Relaxed structures: ZnSe

A uniaxial stress strained ZnSe along [001]. Positive strain is tensile. The atoms and the rest of the lattice relaxed, so that the only stress is the imposed one.

ZnSe (F-43m), relaxed in RPBE+D3 (VASP):
{"group": "F-43m", "cell": {"a": 5.683}, "sites": [["Se", "4c", 0.25, 0.25, 0.25], ["Zn", "4a", 0, 0, 0]]}

ZnSe (F-43m), -0.8% uniaxial strain along [001], relaxed in RPBE+D3 (VASP):
{"group": "I-4m2", "cell": {"a": 4.031, "c": 5.638}, "sites": [["Se", "2c", 0, 0.5, 0.25], ["Zn", "2a", 0, 0, 0]]}

ZnSe (F-43m), -0.8% uniaxial strain along [001], relaxed in PBE (SIESTA):
{"group": "I-4m2", "cell": {"a": 4.104, "c": 5.742}, "sites": [["Se", "2c", 0, 0.5, 0.25], ["Zn", "2a", 0, 0, 0]]}

ZnSe (F-43m), -1.6% uniaxial strain along [001], relaxed in RPBE+D3 (VASP):
{"group": "I-4m2", "cell": {"a": 4.044, "c": 5.592}, "sites": [["Se", "2d", 0, 0.5, 0.75], ["Zn", "2a", 0, 0, 0]]}

ZnSe (F-43m), -1.6% uniaxial strain along [001], relaxed in PBE (SIESTA):
{"group": "I-4m2", "cell": {"a": 4.114, "c": 5.695}, "sites": [["Se", "2c", 0, 0.5, 0.25], ["Zn", "2a", 0, 0, 0]]}

ZnSe (F-43m), -2.4% uniaxial strain along [001], relaxed in RPBE+D3 (VASP):
{"group": "I-4m2", "cell": {"a": 4.056, "c": 5.547}, "sites": [["Se", "2c", 0, 0.5, 0.25], ["Zn", "2a", 0, 0, 0]]}

ZnSe (F-43m), -2.4% uniaxial strain along [001], relaxed in PBE (SIESTA):
{"group": "I-4m2", "cell": {"a": 4.126, "c": 5.649}, "sites": [["Se", "2d", 0, 0.5, 0.75], ["Zn", "2a", 0, 0, 0]]}

ZnSe (F-43m), -2.4% uniaxial strain along [001], other dimensions held, relaxed in RPBE+D3 (VASP):
{"group": "I-4m2", "cell": {"a": 4.019, "c": 5.547}, "sites": [["Se", "2d", 0, 0.5, 0.75], ["Zn", "2a", 0, 0, 0]]}

ZnSe (F-43m), -2.4% uniaxial strain along [001], other dimensions held, relaxed in PBE (SIESTA):
{"group": "I-4m2", "cell": {"a": 4.093, "c": 5.649}, "sites": [["Se", "2c", 0, 0.5, 0.25], ["Zn", "2a", 0, 0, 0]]}
